Crystal record: Y2HfN3 (I4/mmm)

The starting structure is a calculated one from the Alexandria database (agm005756206).

How was it computed?
We optimised the atoms and lattice with plane-wave r2SCAN in our DFT code, keeping the symmetry. For comparison we relaxed it with PBEsol (our DFT code) and the machine-learned potential PET-OMAD-S.

Computing times, on virtual CPUs of a shared AMD EPYC server
Method | k-points | One run
r2SCAN (our DFT code) | 10×10×10 | 39 s on 1 CPU
r2SCAN (VASP) | 10×10×10 | not given
PBEsol (our DFT code) | 10×10×10 | 28 s on 1 CPU
MS1 (VASP) | 10×10×10 | not given
r2SCAN+SOC (our DFT code) | 10×10×10 | 85 s on 1 CPU
HSE06 (our DFT code) | 10×10×10 | 44 s on 8 CPUs
PET-OMAD-S | n/a | under 1 s on 1 CPU
One run is the wall time to compute the 6-atom cell from scratch, at fixed geometry with those k-points, plus any analysis of its bands, orbitals and charges, which differs between methods.

The density of states is a broadened average over interpolated bands, and can be 20% or more from the value at the Fermi level itself.

Where are the atoms?
The crystal is tetragonal (I4/mmm). Its primitive cell in JSON:
{"lattice_angstrom": [[3.3711, 0.0, 0.0], [0.0, 3.3711, 0.0], [-1.6856, 1.6856, 7.1152]], "species": ["N", "N", "N", "Y", "Y", "Hf"], "fractional": [[0.5, 0.5, 0.0], [0.1573, 0.8427, 0.3146], [0.8427, 0.1573, 0.6854], [0.3353, 0.6647, 0.6706], [0.6647, 0.3353, 0.3294], [0.0, 0.0, 0.0]]}

What does the calculation predict?
Property | r2SCAN | PBEsol | PET-OMAD-S
Formation energy (eV/atom) | −1.936 | −1.859 | −1.904
Volume per atom (Å³) | 13.48 | 13.18 | 13.15
Bulk modulus (GPa) | n/a | 200 | 203
Density of states at E_F (states/eV per atom) | 0.18 | 0.18 | n/a
Shear modulus (GPa) | n/a | 148 | 144
Debye temperature from elasticity (K) | n/a | 585 | 579
Highest phonon at Γ (cm⁻¹) | n/a | 560 | 578

It has no band gap in r2SCAN, and the states at the Fermi level are mainly Y d and Hf d. It has none in HSE06 either.

What is known of its stability?
At 0 K, PBEsol finds no imaginary vibration at the zone centre.